Relaxed structures: Rb2TlInO4

One point defect at a time was put into Rb2TlInO4: Rb vacancy (site 2 of 2); In vacancy. The perfect cell has 32 atoms. Its lattice was held, and the atoms relaxed.

Rb2TlInO4 (P2/m), relaxed in PBEsol (VASP):
{"group": "P2/m", "cell": {"a": 5.923, "b": 3.412, "c": 6.644, "beta": 107.24}, "sites": [["In", "1g", 0.5, 0, 0.5], ["O", "2m", 0.2385, 0, 0.6828], ["O", "2n", 0.2832, 0.5, 0.3197], ["Rb", "1a", 0, 0, 0], ["Rb", "1e", 0.5, 0.5, 0], ["Tl", "1f", 0, 0.5, 0.5]]}

A neutral Rb vacancy (site 2 of 2) in Rb2TlInO4 (P2/m), 32-atom cell, spin-polarized, relaxed in r2SCAN (VASP):
{"group": "C2/m", "cell": {"a": 11.864, "b": 13.665, "c": 7.534, "beta": 121.72}, "sites": [["In", "8j", 0.2497, 0.3752, 0.4977], ["O", "4i", 0.2229, 0.5, 0.666], ["O", "4i", 0.2325, 0, 0.68], ["O", "8j", 0.0268, 0.3734, 0.3173], ["O", "8j", 0.0316, 0.1251, 0.3283], ["O", "8j", 0.2309, 0.2506, 0.6775], ["Rb", "2b", 0, 0.5, 0], ["Rb", "4g", 0, 0.2419, 0], ["Rb", "8j", 0.2385, 0.1207, 0.9988], ["Tl", "2c", 0, 0, 0.5], ["Tl", "2d", 0, 0.5, 0.5], ["Tl", "4h", 0, 0.2505, 0.5]]}

A neutral Rb vacancy (site 2 of 2) in Rb2TlInO4 (P2/m), 32-atom cell, spin-polarized, relaxed in PBEsol (VASP):
{"group": "C2/m", "cell": {"a": 11.845, "b": 13.648, "c": 7.477, "beta": 121.93}, "sites": [["In", "8j", 0.2496, 0.3752, 0.4978], ["O", "4i", 0.2237, 0.5, 0.6677], ["O", "4i", 0.2327, 0, 0.6826], ["O", "8j", 0.0261, 0.3734, 0.3152], ["O", "8j", 0.0311, 0.1252, 0.3267], ["O", "8j", 0.2315, 0.2506, 0.6798], ["Rb", "2b", 0, 0.5, 0], ["Rb", "4g", 0, 0.242, 0], ["Rb", "8j", 0.2382, 0.1206, 0.9992], ["Tl", "2c", 0, 0, 0.5], ["Tl", "2d", 0, 0.5, 0.5], ["Tl", "4h", 0, 0.2504, 0.5]]}

A neutral In vacancy in Rb2TlInO4 (P2/m), 32-atom cell, spin-polarized, relaxed in r2SCAN (VASP):
{"group": "C2/m", "cell": {"a": 11.864, "b": 13.665, "c": 7.534, "beta": 121.72}, "sites": [["In", "2d", 0, 0.5, 0.5], ["In", "4h", 0, 0.2498, 0.5], ["O", "4i", 0.221, 0.5, 0.6989], ["O", "4i", 0.2474, 0, 0.6763], ["O", "8j", 0.0249, 0.3774, 0.3308], ["O", "8j", 0.0306, 0.146, 0.3083], ["O", "8j", 0.2211, 0.2541, 0.6848], ["Rb", "2a", 0, 0, 0], ["Rb", "2b", 0, 0.5, 0], ["Rb", "4g", 0, 0.2635, 0], ["Rb", "8j", 0.2357, 0.1216, 0.9708], ["Tl", "8j", 0.2467, 0.1238, 0.4863]]}

A neutral In vacancy in Rb2TlInO4 (P2/m), 32-atom cell, spin-polarized, relaxed in PBEsol (VASP):
{"group": "C2/m", "cell": {"a": 11.845, "b": 13.648, "c": 7.477, "beta": 121.93}, "sites": [["In", "2d", 0, 0.5, 0.5], ["In", "4h", 0, 0.2504, 0.5], ["O", "4i", 0.2236, 0.5, 0.6926], ["O", "4i", 0.2477, 0.5, 0.3076], ["O", "8j", 0.0204, 0.3774, 0.326], ["O", "8j", 0.0274, 0.1449, 0.3053], ["O", "8j", 0.2217, 0.2516, 0.685], ["Rb", "2a", 0, 0, 0], ["Rb", "2b", 0, 0.5, 0], ["Rb", "4g", 0, 0.2631, 0], ["Rb", "8j", 0.238, 0.1224, 0.9788], ["Tl", "8j", 0.2466, 0.1245, 0.4916]]}
